Relaxed structures: WMo

Films of WMo with (001) faces were cut to different thicknesses. Each has the bulk's composition, and bare surfaces. Indices refer to the conventional cell of the ordered crystal (Imma). On the cubic axes of the simpler crystal in which Mo and W aren't told apart, (001) is of the type {110}. The in-plane lattice was held at the bulk's, and all atoms relaxed.

The (001) surface of WMo (Imma), 4.5 Å film, relaxed in PBE:
4
Lattice="3.1691 0 0 0 4.4859 0 0 0 15.2446" pbc="T T F"
Mo 1.585 1.121 6.559
W 0 3.364 6.648
W 0 1.121 8.596
Mo 1.585 3.364 8.686

The (001) surface of WMo (Imma), 4.5 Å film, relaxed in r2SCAN:
4
Lattice="3.1571 0 0 0 4.4693 0 0 0 15.2446" pbc="T T F"
Mo 1.579 1.117 6.557
W 0 3.352 6.657
W 0 1.117 8.587
Mo 1.579 3.352 8.687

The (001) surface of WMo (Imma), 9.0 Å film, relaxed in PBE:
8
Lattice="3.1691 0 0 0 4.4859 0 0 0 19.7338" pbc="T T F"
Mo 1.585 1.121 6.552
W 0 3.364 6.607
W 0 1.121 8.73
Mo 1.585 3.364 8.741
W 1.585 1.121 11.004
Mo 0 3.364 10.993
W 1.585 3.364 13.127
Mo 0 1.121 13.182

The (001) surface of WMo (Imma), 9.0 Å film, relaxed in r2SCAN:
8
Lattice="3.1571 0 0 0 4.4693 0 0 0 19.7338" pbc="T T F"
Mo 1.579 1.117 6.562
W 0 3.352 6.624
W 0 1.117 8.733
Mo 1.579 3.352 8.745
W 1.579 1.117 11.001
Mo 0 3.352 10.989
W 1.579 3.352 13.11
Mo 0 1.117 13.172

The (001) surface of WMo (Imma), 13.5 Å film, relaxed in PBE:
12
Lattice="3.1691 0 0 0 4.4859 0 0 0 24.2231" pbc="T T F"
Mo 1.585 1.121 6.562
W 0 3.364 6.62
W 0 1.121 8.727
Mo 1.585 3.364 8.742
W 1.585 1.121 10.987
Mo 0 3.364 10.989
Mo 0 1.121 13.235
W 1.585 3.364 13.236
Mo 1.585 1.121 15.481
W 0 3.364 15.496
W 0 1.121 17.603
Mo 1.585 3.364 17.661

The (001) surface of WMo (Imma), 13.5 Å film, relaxed in r2SCAN:
12
Lattice="3.1571 0 0 0 4.4693 0 0 0 24.2231" pbc="T T F"
Mo 1.579 1.117 6.579
W 0 3.352 6.647
W 0 1.117 8.74
Mo 1.579 3.352 8.755
W 1.579 1.117 10.992
Mo 0 3.352 10.992
Mo 0 1.117 13.231
W 1.579 3.352 13.231
Mo 1.579 1.117 15.468
W 0 3.352 15.483
W 0 1.117 17.576
Mo 1.579 3.352 17.644

The (001) surface of WMo (Imma), 18.0 Å film, relaxed in PBE:
16
Lattice="3.1691 0 0 0 4.4859 0 0 0 28.7123" pbc="T T F"
Mo 1.585 1.121 6.55
W 0 3.364 6.615
W 0 1.121 8.726
Mo 1.585 3.364 8.738
W 1.585 1.121 10.989
Mo 0 3.364 10.99
Mo 0 1.121 13.231
W 1.585 3.364 13.231
Mo 1.585 1.121 15.481
W 0 3.364 15.482
W 0 1.121 17.723
Mo 1.585 3.364 17.722
W 1.585 1.121 19.986
Mo 0 3.364 19.975
W 1.585 3.364 22.097
Mo 0 1.121 22.163

The (001) surface of WMo (Imma), 18.0 Å film, relaxed in r2SCAN:
16
Lattice="3.1571 0 0 0 4.4693 0 0 0 28.7123" pbc="T T F"
Mo 1.579 1.117 6.575
W 0 3.352 6.655
W 0 1.117 8.747
Mo 1.579 3.352 8.761
W 1.579 1.117 11.003
Mo 0 3.352 11.003
Mo 0 1.117 13.236
W 1.579 3.352 13.236
Mo 1.579 1.117 15.476
W 0 3.352 15.477
W 0 1.117 17.709
Mo 1.579 3.352 17.709
W 1.579 1.117 19.965
Mo 0 3.352 19.952
Mo 0 1.117 22.138
W 1.579 3.352 22.058
